Relaxed structures: Sc4IrCo2

In Sc4IrCo2, one Co atom in 8 was replaced by Al or Zn. All runs used one cell of 28 atoms, in which the atoms and the lattice relaxed.

Sc4IrCo2 (R-3m), relaxed in PBEsol (our DFT code):
{"group": "R-3m", "cell": {"a": 4.394, "c": 21.254}, "sites": [["Co", "6c", 0, 0, 0.2535], ["Ir", "3a", 0, 0, 0], ["Sc", "6c", 0, 0, 0.1277], ["Sc", "6c", 0, 0, 0.3795]]}

Sc4IrCo2 (R-3m), relaxed in vdW-DF2 (VASP):
{"group": "R-3m", "cell": {"a": 4.515, "c": 22.136}, "sites": [["Co", "6c", 0, 0, 0.2502], ["Ir", "3a", 0, 0, 0], ["Sc", "6c", 0, 0, 0.1276], ["Sc", "6c", 0, 0, 0.3789]]}

Sc4IrCo2 (R-3m), relaxed in r2SCAN+rVV10 (our DFT code):
{"group": "R-3m", "cell": {"a": 4.407, "c": 21.422}, "sites": [["Co", "6c", 0, 0, 0.2536], ["Ir", "3a", 0, 0, 0], ["Sc", "6c", 0, 0, 0.1278], ["Sc", "6c", 0, 0, 0.3797]]}

Sc4IrCo2 (R-3m), relaxed in HSE06 (our DFT code):
{"group": "R-3m", "cell": {"a": 4.405, "c": 21.621}, "sites": [["Co", "6c", 0, 0, 0.2538], ["Ir", "3a", 0, 0, 0], ["Sc", "6c", 0, 0, 0.1275], ["Sc", "6c", 0, 0, 0.3796]]}

Al substituting for Co in Sc4IrCo2 (R-3m), 1 in 8, relaxed in r2SCAN (our DFT code):
{"group": "R3m", "cell": {"a": 8.916, "c": 21.635}, "sites": [["Al", "3a", 0, 0, 0.2631], ["Co", "3a", 0, 0, 0.745], ["Co", "9b", 0.0006, 0.5003, 0.2522], ["Co", "9b", 0.0012, 0.5006, 0.7468], ["Ir", "3a", 0, 0, 0.0009], ["Ir", "9b", 0.0093, 0.5047, 0.9978], ["Sc", "3a", 0, 0, 0.1244], ["Sc", "3a", 0, 0, 0.392], ["Sc", "3a", 0, 0, 0.6246], ["Sc", "3a", 0, 0, 0.8716], ["Sc", "9b", 0.0014, 0.5007, 0.3784], ["Sc", "9b", 0.015, 0.5075, 0.622], ["Sc", "9b", 0.1741, 0.3481, 0.4587], ["Sc", "9b", 0.1802, 0.3603, 0.2035]]}

Al substituting for Co in Sc4IrCo2 (R-3m), 1 in 8, relaxed in PBEsol (our DFT code):
{"group": "R3m", "cell": {"a": 8.852, "c": 21.396}, "sites": [["Al", "3a", 0, 0, 0.2631], ["Co", "3a", 0, 0, 0.745], ["Co", "9b", 0.0008, 0.5004, 0.2524], ["Co", "9b", 0.0012, 0.5006, 0.7465], ["Ir", "3a", 0, 0, 0.0009], ["Ir", "9b", 0.0097, 0.5049, 0.9979], ["Sc", "3a", 0, 0, 0.1247], ["Sc", "3a", 0, 0, 0.3926], ["Sc", "3a", 0, 0, 0.6243], ["Sc", "3a", 0, 0, 0.8718], ["Sc", "9b", 0.0013, 0.5007, 0.3784], ["Sc", "9b", 0.0146, 0.5073, 0.6216], ["Sc", "9b", 0.174, 0.348, 0.4589], ["Sc", "9b", 0.1791, 0.3581, 0.2034]]}

Al substituting for Co in Sc4IrCo2 (R-3m), 1 in 8, relaxed in vdW-DF2 (VASP):
{"group": "R3m", "cell": {"a": 9.096, "c": 22.221}, "sites": [["Al", "3a", 0, 0, 0.2581], ["Co", "3a", 0, 0, 0.7478], ["Co", "9b", 0.0002, 0.5001, 0.2493], ["Co", "9b", 0.002, 0.501, 0.75], ["Ir", "3a", 0, 0, 0.0012], ["Ir", "9b", 0.0091, 0.5045, 0.9979], ["Sc", "3a", 0, 0, 0.1248], ["Sc", "3a", 0, 0, 0.3892], ["Sc", "3a", 0, 0, 0.6254], ["Sc", "3a", 0, 0, 0.8716], ["Sc", "9b", 0.0017, 0.5008, 0.3781], ["Sc", "9b", 0.0138, 0.5069, 0.6228], ["Sc", "9b", 0.1726, 0.3453, 0.4588], ["Sc", "9b", 0.1792, 0.3584, 0.2038]]}

Al substituting for Co in Sc4IrCo2 (R-3m), 1 in 8, relaxed in r2SCAN+rVV10 (our DFT code):
{"group": "R3m", "cell": {"a": 8.888, "c": 21.545}, "sites": [["Al", "3a", 0, 0, 0.2632], ["Co", "3a", 0, 0, 0.7449], ["Co", "9b", 0.0006, 0.5003, 0.2524], ["Co", "9b", 0.0012, 0.5006, 0.7467], ["Ir", "3a", 0, 0, 0.0009], ["Ir", "9b", 0.0093, 0.5046, 0.9978], ["Sc", "3a", 0, 0, 0.1246], ["Sc", "3a", 0, 0, 0.3923], ["Sc", "3a", 0, 0, 0.6244], ["Sc", "3a", 0, 0, 0.8714], ["Sc", "9b", 0.0014, 0.5007, 0.3786], ["Sc", "9b", 0.015, 0.5075, 0.6217], ["Sc", "9b", 0.1741, 0.3481, 0.4589], ["Sc", "9b", 0.18, 0.36, 0.2033]]}

Al substituting for Co in Sc4IrCo2 (R-3m), 1 in 8, relaxed in HSE06 (our DFT code):
{"group": "R3m", "cell": {"a": 8.904, "c": 21.636}, "sites": [["Al", "3a", 0, 0, 0.2637], ["Co", "3a", 0, 0, 0.7444], ["Co", "9b", 0.0007, 0.5004, 0.2527], ["Co", "9b", 0.001, 0.5005, 0.7464], ["Ir", "3a", 0, 0, 0.0007], ["Ir", "9b", 0.0086, 0.5043, 0.9978], ["Sc", "3a", 0, 0, 0.1241], ["Sc", "3a", 0, 0, 0.3918], ["Sc", "3a", 0, 0, 0.6244], ["Sc", "3a", 0, 0, 0.8713], ["Sc", "9b", 0.0017, 0.5009, 0.3787], ["Sc", "9b", 0.0148, 0.5074, 0.6221], ["Sc", "9b", 0.1745, 0.349, 0.4587], ["Sc", "9b", 0.1805, 0.3611, 0.2034]]}

Zn substituting for Co in Sc4IrCo2 (R-3m), 1 in 8, relaxed in r2SCAN (our DFT code):
{"group": "R3m", "cell": {"a": 8.889, "c": 21.637}, "sites": [["Co", "3a", 0, 0, 0.7462], ["Co", "9b", 0.0008, 0.5004, 0.2527], ["Co", "9b", 0.0009, 0.5004, 0.7468], ["Ir", "3a", 0, 0, 0.0002], ["Ir", "9b", 0.0048, 0.5024, 0.9987], ["Sc", "3a", 0, 0, 0.124], ["Sc", "3a", 0, 0, 0.3873], ["Sc", "3a", 0, 0, 0.6249], ["Sc", "3a", 0, 0, 0.8725], ["Sc", "9b", 0.0007, 0.5003, 0.3787], ["Sc", "9b", 0.0086, 0.5043, 0.6218], ["Sc", "9b", 0.1726, 0.3451, 0.4592], ["Sc", "9b", 0.1794, 0.3588, 0.2043], ["Zn", "3a", 0, 0, 0.2583]]}

Zn substituting for Co in Sc4IrCo2 (R-3m), 1 in 8, relaxed in PBEsol (our DFT code):
{"group": "R3m", "cell": {"a": 8.826, "c": 21.412}, "sites": [["Co", "3a", 0, 0, 0.7461], ["Co", "9b", 0.0009, 0.5004, 0.2528], ["Co", "9b", 0.0009, 0.5005, 0.7466], ["Ir", "3a", 0, 0, 0.0002], ["Ir", "9b", 0.0053, 0.5026, 0.9988], ["Sc", "3a", 0, 0, 0.1243], ["Sc", "3a", 0, 0, 0.3879], ["Sc", "3a", 0, 0, 0.6246], ["Sc", "3a", 0, 0, 0.8725], ["Sc", "9b", 0.0006, 0.5003, 0.3787], ["Sc", "9b", 0.0086, 0.5043, 0.6215], ["Sc", "9b", 0.1726, 0.3452, 0.4594], ["Sc", "9b", 0.1785, 0.3571, 0.2041], ["Zn", "3a", 0, 0, 0.2586]]}

Zn substituting for Co in Sc4IrCo2 (R-3m), 1 in 8, relaxed in vdW-DF2 (VASP):
{"group": "R3m", "cell": {"a": 9.08, "c": 22.259}, "sites": [["Co", "3a", 0, 0, 0.7493], ["Co", "9b", 0.0007, 0.5003, 0.2498], ["Co", "9b", 0.0013, 0.5007, 0.75], ["Ir", "3a", 0, 0, 0.0002], ["Ir", "9b", 0.0046, 0.5023, 0.9989], ["Sc", "3a", 0, 0, 0.1235], ["Sc", "3a", 0, 0, 0.3855], ["Sc", "3a", 0, 0, 0.626], ["Sc", "3a", 0, 0, 0.8725], ["Sc", "9b", 0.0009, 0.5005, 0.3784], ["Sc", "9b", 0.0086, 0.5043, 0.6228], ["Sc", "9b", 0.1717, 0.3434, 0.4592], ["Sc", "9b", 0.1798, 0.3596, 0.2044], ["Zn", "3a", 0, 0, 0.2527]]}

Zn substituting for Co in Sc4IrCo2 (R-3m), 1 in 8, relaxed in r2SCAN+rVV10 (our DFT code):
{"group": "R3m", "cell": {"a": 8.86, "c": 21.548}, "sites": [["Co", "3a", 0, 0, 0.7461], ["Co", "9b", 0.0007, 0.5004, 0.2529], ["Co", "9b", 0.0009, 0.5004, 0.7466], ["Ir", "3a", 0, 0, 0.0002], ["Ir", "9b", 0.0049, 0.5024, 0.9987], ["Sc", "3a", 0, 0, 0.1243], ["Sc", "3a", 0, 0, 0.3876], ["Sc", "3a", 0, 0, 0.6246], ["Sc", "3a", 0, 0, 0.8723], ["Sc", "9b", 0.0006, 0.5003, 0.3789], ["Sc", "9b", 0.0086, 0.5043, 0.6215], ["Sc", "9b", 0.1726, 0.3451, 0.4594], ["Sc", "9b", 0.1792, 0.3584, 0.2041], ["Zn", "3a", 0, 0, 0.2585]]}

Zn substituting for Co in Sc4IrCo2 (R-3m), 1 in 8, relaxed in HSE06 (our DFT code):
{"group": "R3m", "cell": {"a": 8.885, "c": 21.632}, "sites": [["Co", "3a", 0, 0, 0.7456], ["Co", "9b", 0.0006, 0.5003, 0.7463], ["Co", "9b", 0.0009, 0.5004, 0.2532], ["Ir", "3a", 0, 0, 0.0001], ["Ir", "9b", 0.0042, 0.5021, 0.9987], ["Sc", "3a", 0, 0, 0.1237], ["Sc", "3a", 0, 0, 0.3876], ["Sc", "3a", 0, 0, 0.6248], ["Sc", "3a", 0, 0, 0.8723], ["Sc", "9b", 0.0009, 0.5005, 0.3789], ["Sc", "9b", 0.0092, 0.5046, 0.6219], ["Sc", "9b", 0.1729, 0.3457, 0.4591], ["Sc", "9b", 0.1801, 0.3602, 0.2041], ["Zn", "3a", 0, 0, 0.2592]]}
